Crystal record: Sc3ZrAu2 (P4/mmm)

This crystal was built from Sc3ZrPd2 (P4/mmm) by replacing Pd by Au.

The geometry is from r2SCAN (our DFT code, 500 eV cutoff) under symmetry constraints. Values from the hybrid HSE06 (our DFT code), PBEsol (our DFT code) and the machine-learned potential MACE-MPA-0 follow a separate relaxation.

Computing times, on virtual CPUs of a shared AMD EPYC server
Method | k-points | One run
r2SCAN (our DFT code) | 11×11×3 | 35 s on 1 CPU
r2SCAN (VASP) | 11×11×3 | not given
PBEsol (our DFT code) | 11×11×3 | 19 s on 1 CPU
r2SCAN (our DFT code, second run) | 11×11×3 | 21 s on 1 CPU
HSE06 (our DFT code) | 9×9×3 | 36 s on 4 CPUs
MACE-MPA-0 | n/a | under 1 s on 1 CPU
One run is the wall time to compute the 6-atom cell from scratch, at fixed geometry with those k-points, plus any analysis of its bands, orbitals and charges, which differs between methods.

HSE06 tends to make a metal's bands too wide and its moments too large, so a GGA is often nearer to measurement. The density of states is a broadened average over interpolated bands, and can be 20% or more from the value at the Fermi level itself.

data_Sc3ZrAu2
_symmetry_space_group_name_H-M 'P4/mmm'
_symmetry_Int_Tables_number 123
_cell_length_a 3.338
_cell_length_b 3.338
_cell_length_c 11.233
_cell_angle_alpha 90
_cell_angle_beta 90
_cell_angle_gamma 90
loop_
_atom_site_label
_atom_site_fract_x
_atom_site_fract_y
_atom_site_fract_z
Sc1 0 0 0
Sc2 0 0 0.3061
Zr1 0.5 0.5 0.5
Au1 0.5 0.5 0.154

Property | r2SCAN | HSE06 | PBEsol | MACE-MPA-0
Formation energy (eV/atom) | −0.587 | −0.556 | −0.557 | −0.534
Volume per atom (Å³) | 20.86 | 21.03 | 20.14 | 20.93
Bulk modulus (GPa) | n/a | n/a | 96 | 76
Density of states at E_F (states/eV per atom) | 0.79 | 0.67 | 0.90 | n/a
Shear modulus (GPa) | n/a | n/a | 42 | 35
Debye temperature from elasticity (K) | n/a | n/a | 272 | 249
Highest phonon at Γ (cm⁻¹) | n/a | n/a | 237 | 191

It has no band gap in r2SCAN, and the states at the Fermi level are mainly Sc d and Zr d. It has none in HSE06 either.

At 0 K, PBEsol finds no imaginary vibration at the zone centre.